Relaxed structures: SrZnF5

In SrZnF5, one Sr atom in 4 was replaced by Na, K or La. All runs used one cell of 28 atoms, in which the atoms and the lattice relaxed.

SrZnF5 (C2/c), relaxed in r2SCAN:
{"group": "C2/c", "cell": {"a": 9.312, "b": 6.58, "c": 7.996, "beta": 115.35}, "sites": [["F", "4e", 0, 0.0643, 0.75], ["F", "8f", 0.0094, 0.293, 0.4748], ["F", "8f", 0.2177, 0.0157, 0.11], ["Sr", "4e", 0, 0.4505, 0.75], ["Zn", "4a", 0, 0, 0]]}

Na substituting for Sr in SrZnF5 (C2/c), 1 in 4, relaxed in r2SCAN:
28
Lattice="0 -6.4433 0 -1.2304 -3.2217 -7.2386 9.2128 0 -0.004" pbc="T T T"
Zn 3.332 -6.438 -7.189
F 7.925 -5.127 -7.076
F 3.218 -8.327 -6.981
F 5.039 -6.502 -6.505
F 0.45 -3.231 -6.445
Sr 7.138 -6.75 -5.432
F 2.532 -6.074 -5.43
Na 2.532 -3.518 -5.43
F 7.138 -2.834 -5.432
F 0.025 -6.502 -4.356
F 4.614 -3.231 -4.416
F 1.846 -1.884 -3.879
F 6.352 -5.127 -3.789
Zn 1.732 -6.438 -3.672
Zn 6.231 -3.222 -3.622
F 1.621 -4.55 -3.521
F 6.156 -7.759 -3.411
F 3.384 -6.41 -2.874
F 7.865 -3.201 -2.81
Sr 0.859 -2.917 -1.902
F 0.922 -6.826 -1.834
F 5.372 -3.604 -1.788
Sr 5.435 -6.139 -1.72
F 7.642 -6.423 -0.816
F 2.911 -3.188 -0.748
F 0.138 -4.537 -0.211
F 4.673 -1.329 -0.102
Zn 0.063 0 0

Na substituting for Sr in SrZnF5 (C2/c), 1 in 4, relaxed in PBEsol:
28
Lattice="0 -6.4338 0 -1.2209 -3.2169 -7.2494 9.2278 0 -0.0187" pbc="T T T"
Zn 3.362 -6.431 -7.206
F 7.93 -5.13 -7.116
F 3.247 -8.33 -7.02
F 5.064 -6.496 -6.488
F 0.446 -3.225 -6.487
Sr 7.159 -6.735 -5.453
F 7.159 -2.814 -5.453
F 2.545 -6.074 -5.444
Na 2.545 -3.512 -5.444
F 0.025 -6.496 -4.4
F 4.644 -3.225 -4.402
F 1.843 -1.896 -3.868
F 6.387 -5.13 -3.79
Zn 1.727 -6.431 -3.682
Zn 6.275 -3.214 -3.627
F 1.614 -4.535 -3.531
F 6.198 -7.73 -3.427
F 3.38 -6.396 -2.862
F 7.921 -3.188 -2.828
F 0.892 -6.829 -1.855
Sr 0.877 -2.918 -1.892
F 5.419 -3.612 -1.784
Sr 5.433 -6.134 -1.747
F 7.618 -6.404 -0.829
F 2.93 -3.179 -0.777
F 0.112 -4.513 -0.211
F 4.697 -1.318 -0.108
Zn 0.035 -6.431 -0.012

K substituting for Sr in SrZnF5 (C2/c), 1 in 4, relaxed in r2SCAN:
28
Lattice="0 -6.5932 0 -1.2573 -3.2966 -7.2592 9.3778 0 0.0026" pbc="T T T"
F 3.29 -8.44 -7.167
Zn 3.457 -6.577 -7.242
F 7.904 -5.237 -7.083
F 0.301 -3.362 -6.559
F 5.097 -6.705 -6.419
Sr 7.263 -6.917 -5.442
F 2.574 -6.279 -5.443
K 2.574 -3.6 -5.443
F 7.263 -2.891 -5.442
F 0.051 -6.705 -4.468
F 4.846 -3.362 -4.328
F 6.622 -5.237 -3.801
F 1.858 -1.847 -3.72
Zn 1.69 -6.577 -3.645
Zn 6.48 -3.297 -3.599
F 6.329 -7.952 -3.416
F 1.45 -4.741 -3.38
F 8.136 -3.215 -2.872
F 3.317 -6.46 -2.79
F 0.74 -7.019 -1.816
Sr 5.51 -6.27 -1.849
F 5.665 -3.722 -1.812
Sr 0.895 -2.973 -1.778
F 7.647 -6.512 -0.753
F 3.088 -3.163 -0.838
F 0.075 -4.656 -0.211
F 4.954 -1.444 -0.248
Zn 9.303 -6.594 -0.026

K substituting for Sr in SrZnF5 (C2/c), 1 in 4, relaxed in PBEsol:
28
Lattice="0 -6.5733 0 -1.2411 -3.2866 -7.2697 9.3647 0 -0.0161" pbc="T T T"
Zn 3.467 -6.558 -7.265
F 3.311 -8.431 -7.201
F 7.913 -5.234 -7.122
F 0.318 -3.347 -6.564
F 5.116 -6.681 -6.435
Sr 7.263 -6.891 -5.466
F 2.581 -6.264 -5.458
K 2.581 -3.581 -5.458
F 7.263 -2.867 -5.466
F 0.046 -6.681 -4.481
F 4.844 -3.347 -4.352
F 6.614 -5.234 -3.811
Zn 1.695 -6.558 -3.652
F 1.851 -1.858 -3.716
Zn 6.481 -3.286 -3.616
F 6.338 -7.912 -3.443
F 1.464 -4.712 -3.391
F 8.14 -3.208 -2.88
F 3.338 -6.442 -2.807
Sr 5.507 -6.256 -1.865
F 0.752 -7.009 -1.821
F 5.651 -3.723 -1.826
Sr 0.896 -2.97 -1.782
F 7.627 -6.495 -0.783
F 3.065 -3.156 -0.84
F 4.939 -1.425 -0.256
F 0.065 -4.626 -0.204
Zn 9.287 -6.572 -0.047

La substituting for Sr in SrZnF5 (C2/c), 1 in 4, relaxed in r2SCAN:
28
Lattice="0 -6.6657 0 -1.2613 -3.3329 -7.1612 9.3032 0 0.0206" pbc="T T T"
Zn -1.259 -3.332 -7.153
F 3.144 -8.661 -6.921
F 7.876 -5.264 -6.937
F 5.037 -6.82 -6.36
F 0.451 -3.475 -6.329
Sr 7.194 -7.003 -5.353
F 2.543 -6.188 -5.363
La 2.543 -3.675 -5.363
F 7.194 -2.882 -5.353
F 0.049 -6.82 -4.367
F 4.635 -3.475 -4.398
F 6.513 -5.264 -3.769
F 1.941 -1.996 -3.806
Zn 1.692 -6.672 -3.551
Zn 6.344 -3.332 -3.574
F 6.115 -8.069 -3.391
F 1.505 -4.665 -3.44
F 3.355 -6.509 -2.778
F 8.005 -3.207 -2.743
F 0.886 -7.113 -1.789
Sr 5.514 -6.329 -1.789
F 5.46 -3.78 -1.776
Sr 0.833 -2.996 -1.776
F 7.645 -6.539 -0.801
F 2.991 -3.176 -0.787
F 0.232 -4.736 -0.174
F 4.842 -1.332 -0.125
Zn 4.655 -3.339 -0.014

La substituting for Sr in SrZnF5 (C2/c), 1 in 4, relaxed in PBEsol:
28
Lattice="0 -6.6492 0 -1.2477 -3.3246 -7.1663 9.2715 0 0.0086" pbc="T T T"
Zn 8.024 -3.326 -7.15
F 7.871 -5.266 -6.956
F 3.164 -8.649 -6.922
F 5.043 -6.779 -6.373
F 0.473 -3.459 -6.331
Sr 7.177 -6.982 -5.367
F 2.541 -6.139 -5.372
La 2.541 -3.661 -5.372
F 7.177 -2.863 -5.367
F 0.039 -6.779 -4.37
F 4.609 -3.459 -4.412
F 6.482 -5.266 -3.778
F 1.918 -2 -3.821
Zn 1.689 -6.654 -3.556
Zn 6.33 -3.326 -3.585
F 6.112 -8.038 -3.405
F 1.528 -4.64 -3.443
F 3.357 -6.517 -2.78
F 8 -3.209 -2.759
F 0.88 -7.115 -1.788
Sr 5.495 -6.318 -1.798
F 5.449 -3.79 -1.789
Sr 0.835 -2.993 -1.779
F 7.601 -6.534 -0.809
F 2.973 -3.192 -0.797
F 0.218 -4.713 -0.171
F 4.802 -1.315 -0.133
Zn 4.641 -3.329 -0.02
